Ba2PbSb2 (Cmc21)

Ba2PbSb2 was derived from Ba2PbAs2 (Cmc21; itself made from Ba2CdAs2 by substitution) by replacing As by Sb.

Method
VASP relaxed the cell in PBEsol, with PBE PAW potentials (Sb, Ba_sv, Pb_d), a 450 eV cutoff, Gaussian smearing of 0.02 eV. That geometry also served for the hybrid PBE0@PBE (GPAW) and r2SCAN+D3(BJ) (VASP). A copy was also relaxed with the machine-learned potential PET-OMat-S.

Computing times, on virtual CPUs of a shared server
Method | k-points | One run
PBEsol (VASP) | 6×4×6 | not given
r2SCAN+D3(BJ) (VASP) | 6×4×6 | not given
PBE0@PBE (GPAW) | 3×2×3 | 9.9 min on 4 CPUs
PET-OMat-S | n/a | under 1 s on 1 CPU
One run is the wall time to compute the 10-atom cell from scratch, at fixed geometry with those k-points, plus any analysis of its bands, orbitals and charges, which differs between methods.

The PBE0@PBE k-mesh misses a band edge, which was reached by a step of 0.27 eV along the PBEsol bands. Spin-orbit coupling is left out of the properties listed below, though the crystal holds Pb.

Structure
The crystal is orthorhombic (Cmc21). Its primitive cell in POSCAR format:
Ba2PbSb2
1.0
4.7577 0 0
0 0 7.4514
2.3788 -10.7898 0
Sb Ba Pb
4 4 2
Direct
0.9232 0.4394 0.1535
0.0768 0.9394 0.8465
0.6861 0.4559 0.6279
0.3139 0.9559 0.3721
0.6961 0.9341 0.6079
0.3039 0.4341 0.3921
0.5333 0.2546 0.9334
0.4667 0.7546 0.0666
0.8952 0.0501 0.2096
0.1048 0.5501 0.7904

Properties
Property | Method and value
Band gap (eV) | PBEsol gives 0.13, PBE0@PBE gives 1.00, r2SCAN+D3(BJ) gives 0.34
Formation energy (eV/atom) | PBEsol gives −0.773, PET-OMat-S gives −0.768
Volume per atom (Å³) | PBEsol gives 38.25, PET-OMat-S gives 40.72
Bulk modulus (GPa) | PET-OMat-S gives 26

Stability
At 0 K, PET-OMat-S finds no imaginary vibration in a supercell of 40 atoms.